Relaxed structures: W2MoSi6

Films of W2MoSi6 were cut with (001), (100) or (110) faces. Each has the bulk's composition, and bare surfaces. Indices refer to the conventional cell of the ordered crystal (C2/m). On the tetragonal axes of the simpler crystal in which Mo and W aren't told apart, (001) is of the type {114}, (100) is of the type {112} and (110) is of the type {211}. The in-plane lattice was held at the bulk's, and all atoms relaxed.

The (110) surface of W2MoSi6 (C2/m), 8.5 Å film, relaxed in PBE (VASP):
18
Lattice="4.5474 0.0003 0 -1.1158 6.3438 0 0 0 21.0426" pbc="T T F"
Si 2.341 6.339 6.56
W 1.204 1 7.124
Si 3.426 2.297 7.469
Si 1.196 3.434 7.921
Mo 3.439 4.705 8.408
Si 1.166 5.899 8.805
Si 0.005 0.829 9.346
W 2.292 2.046 9.855
Si 0.012 3.268 10.307
Si 2.303 4.496 10.735
W 0.023 5.718 11.188
Si 3.426 0.592 11.697
Si 1.15 1.865 12.238
Mo 3.424 3.059 12.635
Si 1.119 4.33 13.122
Si 3.437 5.467 13.574
W 2.228 0.42 13.919
Si -0.025 1.425 14.482
